Orthorhombic Ni4GeSi3 from first principles

The starting structure is that of NiSi (Pmmn), with 1/4 of the Si replaced by Ge in one ordered arrangement.

Structure relaxed by r2SCAN in the program VASP. Relaxed separately: PBEsol (Quantum ESPRESSO) and the machine-learned potential PET-OMat-S.

Computing times, on virtual CPUs of a shared Intel Xeon server
Method | k-points | One run
r2SCAN (VASP) | 11×7×7 | not given
r2SCAN (GPAW) | 11×7×7 | 3.2 min on 8 CPUs
PBEsol (Quantum ESPRESSO) | 11×7×7 | not given
SCAN (VASP) | 11×7×7 | not given
PET-OMat-S | n/a | under 1 s on 1 CPU
One run is the wall time to compute the 8-atom cell from scratch, at fixed geometry with those k-points, plus any analysis of its bands, orbitals and charges, which differs between methods.

The properties listed below are for a state with no moment on Ni. The density of states is a broadened average over interpolated bands, and can be 20% or more from the value at the Fermi level itself.

The crystal is orthorhombic (Amm2). Its primitive cell in extended XYZ format, in Å:
8
Lattice="3.2072 0 0 0 3.1328 4.6872 0 -3.1328 4.6872" pbc="T T T"
Si 1.604 -1.542 3.936
Si 0 0 5.416
Si 1.604 1.542 3.936
Ni 0 0 3.099
Ni 1.604 1.485 6.302
Ni 0 0 7.757
Ni 1.604 -1.485 6.302
Ge 0 0 0.749

At 0 K, PET-OMat-S finds no imaginary vibration in a supercell of 16 atoms.

Method | Formation energy (eV/atom) | Bulk modulus (GPa) | Density of states within 0.4 eV of E_F (states/eV per atom)
r2SCAN | −0.338 | n/a | 0.29
PBEsol | −0.453 | n/a | 0.30
PET-OMat-S | −0.380 | 161 | n/a